Relaxed structures: GeSiN2O

One point defect at a time was put into GeSiN2O: Ge-on-Si antisite; Si-on-Ge antisite; N interstitial. The perfect cell has 30 atoms. Its lattice was held, and the atoms relaxed.

A neutral Ge-on-Si antisite in GeSiN2O (Cc), 30-atom cell, relaxed in LDA (VASP):
30
Lattice="-4.5167 2.8082 -4.9351 4.5797 2.8082 -4.9926 0.0315 -5.6165 -4.9639" pbc="T T T"
O 0.127 -1.3 -11.469
Ge -1.528 -0.888 -11.06
Si 1.635 -0.86 -11.059
N 1.896 -0.667 -9.375
N -1.793 -0.734 -9.284
O 0.128 1.368 -8.887
Ge -2.922 -1.952 -8.562
Ge 2.955 -1.915 -8.585
Si 1.636 0.845 -8.584
Ge -1.528 0.905 -8.552
N 1.97 0.643 -6.908
N -2.579 3.443 -6.884
N -2.602 -2.154 -6.799
N 2.655 -2.046 -6.807
N -1.9 0.741 -6.786
N 2.65 3.568 -6.781
O 0.102 -1.291 -6.437
Si 1.629 -0.848 -6.109
Si -2.926 1.941 -6.1
Ge 2.976 1.916 -6.085
Ge -1.555 -0.885 -6.04
N 1.954 -0.648 -4.432
N -2.608 2.086 -4.424
N -1.872 -0.791 -4.264
N 2.635 2.039 -4.311
O -0.01 -4.212 -4.048
O 0.076 1.287 -3.938
Si 1.605 0.837 -3.626
Ge -1.585 0.86 -3.563
O 0.057 -1.288 -1.493

A neutral Si-on-Ge antisite in GeSiN2O (Cc), 30-atom cell, relaxed in LDA (VASP):
30
Lattice="-4.5167 2.8082 -4.9351 4.5797 2.8082 -4.9926 0.0315 -5.6165 -4.9639" pbc="T T T"
O 0.042 -1.145 -11.312
Si 1.623 -0.83 -11.075
Si -1.543 -0.867 -11.039
N -1.912 -0.764 -9.354
N 1.991 -0.662 -9.401
O 0.117 1.262 -8.894
Si -2.899 -1.967 -8.594
Ge 2.983 -1.942 -8.56
Si 1.651 0.824 -8.591
Ge -1.561 0.854 -8.575
N -2.559 -2.17 -6.913
N 2.014 0.611 -6.922
N -2.485 3.497 -6.862
N 2.611 -2.122 -6.785
N -1.917 0.751 -6.799
N 2.549 3.545 -6.818
O 0.092 -1.26 -6.434
Ge -1.582 -0.885 -6.071
Si 1.631 -0.865 -6.106
Ge 2.968 1.924 -6.098
Si -2.894 1.994 -6.1
N 1.965 -0.649 -4.429
N -2.584 2.151 -4.418
N -1.919 -0.771 -4.298
N 2.633 2.039 -4.328
O 0.073 -4.347 -3.926
O 0.085 1.26 -3.869
Si 1.632 0.838 -3.604
Ge -1.603 0.873 -3.579
O 0.074 -1.179 -1.499

A neutral N interstitial in GeSiN2O (Cc), 30-atom cell, spin-polarized, relaxed in LDA (VASP):
31
Lattice="-4.5167 2.8082 -4.9351 4.5797 2.8082 -4.9926 0.0315 -5.6165 -4.9639" pbc="T T T"
O 0.116 -1.2 -11.47
Ge -1.535 -0.932 -10.985
Si 1.643 -0.882 -11.04
N 1.967 -0.707 -9.359
N -1.875 -0.824 -9.214
O 0.102 1.23 -8.861
O -4.438 -1.479 -8.802
Si -2.927 -2.006 -8.518
Ge 3.004 -1.961 -8.531
Ge -1.562 0.818 -8.496
Si 1.632 0.783 -8.547
N -2.547 -2.212 -6.853
N 1.975 0.593 -6.873
N -2.575 3.411 -6.85
N 2.614 -2.104 -6.768
N 2.626 3.524 -6.761
N -1.921 0.71 -6.727
O 0.086 -1.311 -6.369
Si 1.621 -0.891 -6.071
Si -2.947 1.922 -6.052
Ge 2.97 1.884 -6.065
Ge -1.585 -0.93 -6.015
O 0.085 2.327 -4.951
N 1.961 -0.701 -4.39
N -2.703 2.104 -4.36
N 2.768 1.98 -4.265
N -1.93 -0.812 -4.242
N 0.095 1.398 -4.044
Si 1.722 0.802 -3.597
Ge -1.653 0.853 -3.549
O 0.049 -1.295 -1.513
